Relaxed structures: Ti3Rh

Films of Ti3Rh with (001) faces were cut to different thicknesses. Each has the bulk's composition, and bare surfaces. Indices refer to the conventional cell of the ordered crystal (Cmcm). On the cubic axes of the simpler crystal in which Ti and Rh aren't told apart, (001) is of the type {110}. The in-plane lattice was held at the bulk's, and all atoms relaxed.

The (001) surface of Ti3Rh (Cmcm), 4.4 Å film, relaxed in r2SCAN:
8
Lattice="5.474 -0.0069 0 -1.7454 5.1882 0 0 0 15.1906" pbc="T T F"
Ti 1.936 0.636 6.532
Ti 3.74 3.143 6.532
Ti 4.728 0.53 6.627
Rh 0.89 3.292 6.747
Rh 2.839 1.889 8.444
Ti -0.999 4.651 8.564
Ti -0.012 2.038 8.659
Ti 1.792 4.545 8.659

The (001) surface of Ti3Rh (Cmcm), 4.4 Å film, relaxed in PBEsol:
8
Lattice="5.4066 -0.0003 0 -1.7178 5.1264 0 0 0 15.1906" pbc="T T F"
Ti 1.896 0.628 6.527
Ti 3.696 3.129 6.527
Ti 4.665 0.533 6.634
Rh 0.898 3.244 6.733
Rh 2.791 1.882 8.458
Ti -0.977 4.593 8.557
Ti -0.007 1.997 8.663
Ti 1.793 4.498 8.663

The (001) surface of Ti3Rh (Cmcm), 8.8 Å film, relaxed in r2SCAN:
16
Lattice="5.474 -0.0069 0 -1.7454 5.1882 0 0 0 19.5719" pbc="T T F"
Ti 1.931 0.648 6.535
Ti 3.728 3.144 6.535
Ti 4.694 0.554 6.562
Rh 0.926 3.266 6.718
Ti -1.007 4.657 8.609
Rh 2.835 1.892 8.686
Ti 0.061 1.995 8.684
Ti 1.856 4.49 8.684
Ti 1.873 0.691 10.888
Ti 3.668 3.186 10.888
Rh 0.894 3.289 10.886
Ti 4.736 0.524 10.963
Rh 2.803 1.915 12.854
Ti 0 2.037 13.037
Ti 1.797 4.534 13.037
Ti -0.966 4.627 13.01

The (001) surface of Ti3Rh (Cmcm), 8.8 Å film, relaxed in PBEsol:
16
Lattice="5.4066 -0.0003 0 -1.7178 5.1264 0 0 0 19.5719" pbc="T T F"
Ti 1.911 0.63 6.542
Ti 3.699 3.115 6.542
Ti 4.64 0.551 6.591
Rh 0.943 3.212 6.713
Ti -0.965 4.585 8.608
Rh 2.801 1.875 8.694
Ti 0.063 1.963 8.694
Ti 1.848 4.442 8.694
Ti 1.841 0.684 10.878
Ti 3.625 3.163 10.878
Rh 0.888 3.251 10.878
Ti 4.654 0.542 10.964
Rh 2.746 1.914 12.859
Ti -0.01 2.012 13.03
Ti 1.778 4.496 13.03
Ti -0.951 4.575 12.981

The (001) surface of Ti3Rh (Cmcm), 13.1 Å film, relaxed in r2SCAN:
24
Lattice="5.474 -0.0069 0 -1.7454 5.1882 0 0 0 23.9532" pbc="T T F"
Ti 4.69 0.557 6.542
Ti 1.936 0.651 6.532
Ti 3.726 3.139 6.532
Rh 0.926 3.266 6.711
Ti -1.004 4.655 8.61
Rh 2.838 1.89 8.688
Ti 0.06 1.995 8.674
Ti 1.856 4.491 8.674
Ti 4.738 0.523 10.908
Ti 1.869 0.683 10.869
Ti 3.675 3.193 10.869
Rh 0.939 3.257 10.882
Ti -1.009 4.658 13.045
Rh 2.79 1.925 13.071
Ti 0.054 1.989 13.085
Ti 1.86 4.499 13.085
Ti 4.732 0.527 15.343
Ti 1.872 0.691 15.279
Ti 3.668 3.187 15.279
Rh 0.891 3.291 15.265
Rh 2.803 1.915 17.243
Ti 0.003 2.042 17.421
Ti 1.793 4.53 17.421
Ti -0.962 4.624 17.411

The (001) surface of Ti3Rh (Cmcm), 13.1 Å film, relaxed in PBEsol:
24
Lattice="5.4066 -0.0003 0 -1.7178 5.1264 0 0 0 23.9532" pbc="T T F"
Ti 1.914 0.633 6.548
Ti 3.697 3.11 6.548
Ti 4.638 0.553 6.57
Rh 0.947 3.209 6.716
Ti -0.959 4.58 8.622
Rh 2.805 1.872 8.698
Ti 0.063 1.959 8.694
Ti 1.852 4.444 8.694
Ti 4.664 0.534 10.92
Ti 1.85 0.668 10.872
Rh 0.938 3.215 10.88
Ti 3.643 3.16 10.872
Ti -0.976 4.592 13.033
Rh 2.751 1.911 13.073
Ti 0.046 1.967 13.081
Ti 1.839 4.458 13.081
Ti 4.648 0.546 15.331
Ti 1.837 0.682 15.26
Ti 3.626 3.168 15.26
Rh 0.884 3.254 15.255
Rh 2.742 1.917 17.237
Ti -0.008 2.016 17.406
Ti 1.775 4.493 17.406
Ti -0.949 4.573 17.384

The (001) surface of Ti3Rh (Cmcm), 17.5 Å film, relaxed in r2SCAN:
32
Lattice="5.474 -0.0069 0 -1.7454 5.1882 0 0 0 28.3345" pbc="T T F"
Ti 4.689 0.558 6.529
Ti 1.933 0.651 6.519
Ti 3.725 3.142 6.519
Rh 0.927 3.265 6.701
Ti -1.003 4.654 8.61
Rh 2.839 1.889 8.677
Ti 0.062 1.993 8.664
Ti 1.858 4.489 8.664
Ti 4.74 0.521 10.894
Ti 1.873 0.684 10.861
Ti 3.675 3.188 10.861
Rh 0.943 3.253 10.872
Ti -1.003 4.654 13.046
Rh 2.797 1.92 13.071
Ti 0.056 1.988 13.074
Ti 1.861 4.497 13.074
Ti 4.731 0.528 15.288
Ti 1.867 0.684 15.261
Ti 3.673 3.193 15.261
Rh 0.932 3.262 15.264
Ti -1.011 4.66 17.44
Rh 2.785 1.928 17.462
Ti 0.054 1.993 17.473
Ti 1.856 4.497 17.473
Ti 4.731 0.528 19.725
Ti 1.87 0.692 19.67
Ti 3.666 3.188 19.67
Rh 0.89 3.292 19.658
Rh 2.802 1.916 21.633
Ti 0.003 2.04 21.815
Ti 1.796 4.53 21.815
Ti -0.96 4.623 21.805

The (001) surface of Ti3Rh (Cmcm), 17.5 Å film, relaxed in PBEsol:
32
Lattice="5.4066 -0.0003 0 -1.7178 5.1264 0 0 0 28.3345" pbc="T T F"
Ti 1.909 0.636 6.548
Ti 3.692 3.114 6.548
Ti 4.634 0.555 6.566
Rh 0.945 3.21 6.715
Ti -0.96 4.581 8.634
Rh 2.808 1.87 8.697
Ti 0.065 1.96 8.692
Ti 1.851 4.442 8.692
Ti 4.672 0.529 10.909
Ti 1.857 0.666 10.875
Rh 0.945 3.211 10.881
Ti 3.647 3.154 10.875
Ti -0.964 4.584 13.048
Rh 2.762 1.903 13.074
Ti 0.051 1.962 13.08
Ti 1.845 4.455 13.08
Ti 4.653 0.542 15.287
Ti 1.844 0.671 15.255
Rh 0.927 3.223 15.261
Ti 3.638 3.165 15.255
Ti -0.983 4.598 17.426
Rh 2.744 1.916 17.454
Ti 0.042 1.973 17.46
Ti 1.832 4.46 17.46
Ti 1.837 0.684 19.643
Ti 3.624 3.167 19.643
Rh 0.881 3.256 19.637
Ti 4.649 0.545 19.7
Rh 2.744 1.916 21.619
Ti -0.003 2.012 21.787
Ti 1.78 4.49 21.787
Ti -0.946 4.571 21.769
